Relaxed structures: Ti5Mn4Co

One point defect at a time was put into Ti5Mn4Co: Ti vacancy (site 1 of 3); Ti vacancy (site 2 of 3); Co vacancy. The perfect cell has 40 atoms. Its lattice was held, and the atoms relaxed.

Ti5Mn4Co (P4/mmm), spin-polarized, relaxed in PBEsol:
{"group": "P4/mmm", "cell": {"a": 2.94, "c": 14.691}, "sites": [["Co", "1d", 0.5, 0.5, 0.5], ["Mn", "2h", 0.5, 0.5, 0.0999], ["Mn", "2h", 0.5, 0.5, 0.3021], ["Ti", "1a", 0, 0, 0], ["Ti", "2g", 0, 0, 0.2014], ["Ti", "2g", 0, 0, 0.3983]]}

A neutral Ti vacancy (site 1 of 3) in Ti5Mn4Co (P4/mmm), 40-atom cell, spin-polarized, relaxed in r2SCAN (doubtful):
{"group": "I4/mmm", "cell": {"a": 5.988, "c": 29.91}, "sites": [["Co", "8f", 0.25, 0.25, 0.25], ["Mn", "16m", 0.2297, 0.2297, 0.0482], ["Mn", "16m", 0.2486, 0.2486, 0.3481], ["Ti", "2b", 0, 0, 0.5], ["Ti", "4c", 0, 0.5, 0], ["Ti", "4e", 0, 0, 0.108], ["Ti", "4e", 0, 0, 0.2012], ["Ti", "4e", 0, 0, 0.3011], ["Ti", "4e", 0, 0, 0.3972], ["Ti", "8g", 0, 0.5, 0.104], ["Ti", "8g", 0, 0.5, 0.1998]]}

A neutral Ti vacancy (site 1 of 3) in Ti5Mn4Co (P4/mmm), 40-atom cell, spin-polarized, relaxed in PBEsol:
{"group": "I4/mmm", "cell": {"a": 5.88, "c": 29.382}, "sites": [["Co", "8f", 0.25, 0.25, 0.25], ["Mn", "16m", 0.247, 0.247, 0.0488], ["Mn", "16m", 0.25, 0.25, 0.1507], ["Ti", "2b", 0, 0, 0.5], ["Ti", "4c", 0, 0.5, 0], ["Ti", "4e", 0, 0, 0.1004], ["Ti", "4e", 0, 0, 0.1989], ["Ti", "4e", 0, 0, 0.3008], ["Ti", "4e", 0, 0, 0.3988], ["Ti", "8g", 0, 0.5, 0.1008], ["Ti", "8g", 0, 0.5, 0.199]]}

A neutral Ti vacancy (site 2 of 3) in Ti5Mn4Co (P4/mmm), 40-atom cell, spin-polarized, relaxed in r2SCAN (doubtful):
{"group": "I4mm", "cell": {"a": 5.988, "c": 29.91}, "sites": [["Co", "8c", 0.2481, 0.2481, 0.7511], ["Mn", "8c", 0.2385, 0.2385, 0.1497], ["Mn", "8c", 0.2472, 0.2472, 0.5496], ["Mn", "8c", 0.2494, 0.2494, 0.9495], ["Mn", "8c", 0.2498, 0.2498, 0.8493], ["Ti", "2a", 0, 0, 0.2061], ["Ti", "2a", 0, 0, 0.3026], ["Ti", "2a", 0, 0, 0.3986], ["Ti", "2a", 0, 0, 0.4974], ["Ti", "2a", 0, 0, 0.6014], ["Ti", "2a", 0, 0, 0.7016], ["Ti", "2a", 0, 0, 0.8016], ["Ti", "2a", 0, 0, 0.8981], ["Ti", "2a", 0, 0, 0.9977], ["Ti", "4b", 0, 0.5, 0.0989], ["Ti", "4b", 0, 0.5, 0.2022], ["Ti", "4b", 0, 0.5, 0.3015], ["Ti", "4b", 0, 0.5, 0.3983], ["Ti", "4b", 0, 0.5, 0.4978]]}

A neutral Ti vacancy (site 2 of 3) in Ti5Mn4Co (P4/mmm), 40-atom cell, spin-polarized, relaxed in PBEsol:
{"group": "I4mm", "cell": {"a": 5.88, "c": 29.382}, "sites": [["Co", "8c", 0.2487, 0.2487, 0.2493], ["Mn", "8c", 0.2468, 0.2468, 0.0512], ["Mn", "8c", 0.2497, 0.2497, 0.6501], ["Mn", "8c", 0.2498, 0.2498, 0.4505], ["Mn", "8c", 0.2499, 0.2499, 0.3487], ["Ti", "2a", 0, 0, 0.1971], ["Ti", "2a", 0, 0, 0.3005], ["Ti", "2a", 0, 0, 0.3993], ["Ti", "2a", 0, 0, 0.4994], ["Ti", "2a", 0, 0, 0.6013], ["Ti", "2a", 0, 0, 0.7002], ["Ti", "2a", 0, 0, 0.8012], ["Ti", "2a", 0, 0, 0.8994], ["Ti", "2a", 0, 0, 0.9999], ["Ti", "4b", 0, 0.5, 0.1012], ["Ti", "4b", 0, 0.5, 0.1992], ["Ti", "4b", 0, 0.5, 0.301], ["Ti", "4b", 0, 0.5, 0.3995], ["Ti", "4b", 0, 0.5, 0.4999]]}

A neutral Co vacancy in Ti5Mn4Co (P4/mmm), 40-atom cell, spin-polarized, relaxed in r2SCAN (doubtful):
{"group": "I4/mmm", "cell": {"a": 5.988, "c": 29.91}, "sites": [["Co", "2a", 0, 0, 0], ["Co", "4c", 0, 0.5, 0], ["Mn", "4e", 0, 0, 0.0975], ["Mn", "4e", 0, 0, 0.1994], ["Mn", "4e", 0, 0, 0.3004], ["Mn", "4e", 0, 0, 0.3996], ["Mn", "8g", 0, 0.5, 0.098], ["Mn", "8g", 0, 0.5, 0.1994], ["Ti", "8f", 0.25, 0.25, 0.25], ["Ti", "16m", 0.2451, 0.2451, 0.4509], ["Ti", "16m", 0.2489, 0.2489, 0.1476]]}

A neutral Co vacancy in Ti5Mn4Co (P4/mmm), 40-atom cell, spin-polarized, relaxed in PBEsol:
{"group": "I4/mmm", "cell": {"a": 5.88, "c": 29.382}, "sites": [["Co", "2a", 0, 0, 0], ["Co", "4c", 0, 0.5, 0], ["Mn", "4e", 0, 0, 0.0977], ["Mn", "4e", 0, 0, 0.1999], ["Mn", "4e", 0, 0, 0.2998], ["Mn", "4e", 0, 0, 0.3998], ["Mn", "8g", 0, 0.5, 0.0981], ["Mn", "8g", 0, 0.5, 0.1999], ["Ti", "8f", 0.25, 0.25, 0.25], ["Ti", "16m", 0.2469, 0.2469, 0.4498], ["Ti", "16m", 0.2496, 0.2496, 0.149]]}
